Crystal record: Mo3RuN4 (P-3m1)

The starting structure is that of MoN (P6_3/mmc), with 1/4 of the Mo replaced by Ru in one ordered arrangement.

We optimised the atoms and lattice with plane-wave PBEsol in our DFT code, keeping the symmetry. For comparison we relaxed it with the hybrid HSE06 (our DFT code) and the machine-learned potential PET-MAD-S 1.6.

Computing times, on virtual CPUs of a shared Intel Xeon server
Method | k-points | One run
PBEsol (our DFT code) | 15×15×3 | 44 s on 1 CPU
r2SCAN (our DFT code) | 15×15×3 | 67 s on 1 CPU
r2SCAN-L (VASP) | 15×15×3 | not given
HSE06 (our DFT code) | 12×12×3 | 72 s on 4 CPUs
PET-MAD-S 1.6 | n/a | under 1 s on 1 CPU
One run is the wall time to compute the 8-atom cell from scratch, at fixed geometry with those k-points, plus any analysis of its bands, orbitals and charges, which differs between methods.

PBEsol: This metal's shear constants change too much with the k-mesh or smearing to give. HSE06 tends to make a metal's bands too wide and its moments too large, so a GGA is often nearer to measurement. The density of states is a broadened average over interpolated bands, and can be 20% or more from the value at the Fermi level itself.

The crystal is trigonal (P-3m1). Its primitive cell in JSON:
{"lattice_angstrom": [[2.8363, 0.0, 0.0], [-1.4182, 2.4563, 0.0], [0.0, 0.0, 11.2187]], "species": ["N", "N", "N", "N", "Mo", "Mo", "Mo", "Ru"], "fractional": [[0.3333, 0.6667, 0.3705], [0.6667, 0.3333, 0.6295], [0.6667, 0.3333, 0.8689], [0.3333, 0.6667, 0.1311], [0.0, 0.0, 0.2482], [0.0, 0.0, 0.7518], [0.0, 0.0, 0.5], [0.0, 0.0, 0.0]]}

Method | Formation energy (eV/atom) | Volume per atom (Å³) | Density of states at E_F (states/eV per atom) | Highest phonon at Γ (cm⁻¹)
PBEsol | −0.334 | 9.77 | 0.61 | 611
HSE06 | −0.136 | 9.76 | 0.51 | n/a
PET-MAD-S 1.6 | −0.272 | 9.92 | n/a | 488

It has no band gap in PBEsol, and the states at the Fermi level are mainly Ru d and Mo d. It has none in HSE06 either. LDA in the program Quantum ESPRESSO disagrees on the formation energy, giving −0.576 eV/atom.

At 0 K, PBEsol finds it unstable against strain.